Computed properties of CaCoAuGe2 (I-4m2)

CaCoAuGe2 was modelled from CaCoCuSi2 (I-4m2) by replacing Cu by Au, then replacing Si by Ge.

We optimised the atoms and lattice with plane-wave PBEsol, keeping the symmetry. For comparison we relaxed it with the hybrid HSE06, the machine-learned potential PET-OMat-S and r2SCAN.

Computing times, on virtual CPUs of a shared AMD EPYC server
Method | k-points | One run
PBEsol | 10×10×10 | 77 s on 1 CPU
r2SCAN | 10×10×10 | 79 s on 1 CPU
HSE06 | 10×10×10 | 74 s on 16 CPUs
HSEsol | 10×10×10 | 73 s on 16 CPUs
PET-OMat-S | n/a | under 1 s on 1 CPU
PBEsol+DMFT (w2dynamics) | 8×8×8 | not given
One run is the wall time to compute the 5-atom cell from scratch, at fixed geometry with those k-points, plus any analysis of its bands, orbitals and charges, which differs between methods. DMFT's k-points and times are for primitive cells, which can have fewer atoms, and one run covers its bands and all the iterations of its loop.

HSE06 tends to make a metal's bands too wide and its moments too large, so a GGA is often nearer to measurement. The density of states is a broadened average over interpolated bands, and can be 20% or more from the value at the Fermi level itself. Bulk CaCoAuGe2 (CaCoAuGe2) was computed with parallel spins. At its relaxed geometry under PBEsol, the lower of two antiparallel starts ends within 15 meV per magnetic atom, so the true order is left open.

Property | PBEsol | HSE06 | PET-OMat-S | r2SCAN
Formation energy (eV/atom) | −0.393 | n/a | −0.352 | −0.388
Spin moment per atom (μB) | 0.24 | 0.40 | n/a | 0.33
Volume per atom (Å³) | 17.84 | n/a | 18.84 | 18.47
Bulk modulus (GPa) | 95 | n/a | 78 | n/a
Density of states within 0.4 eV of E_F (states/eV per atom) | 0.59 | 0.28 | n/a | 0.42
Shear modulus (GPa) | 41 | n/a | 31 | n/a
Debye temperature from elasticity (K) | 286 | n/a | 250 | n/a

It has no band gap in PBEsol. It has none in HSE06 or HSEsol either. Dynamical mean-field theory (PBEsol+DMFT in w2dynamics; U = 7.3 eV and J = 0.88 eV on Co d) describes the paramagnet at 600 K. Such results depend on U and J. The paramagnet is a metal whose quasiparticles are damped, so its mass enhancement is rough. It has a mass enhancement of 2.3 and unscreened d moments of up to 0.8 μB.

At 0 K, PBEsol finds no imaginary vibration at the zone centre.

The crystal is tetragonal (I-4m2). Its primitive cell in extended XYZ format, in Å:
5
Lattice="0 -4.1383 0 -4.1383 0 0 2.0691 -2.0691 -5.2097" pbc="T T T"
Ge -2.069 -2.069 -1.247
Ge 0 -4.138 -3.963
Ca 0 0 0
Co 0 -2.069 -2.605
Au -2.069 -4.138 -2.605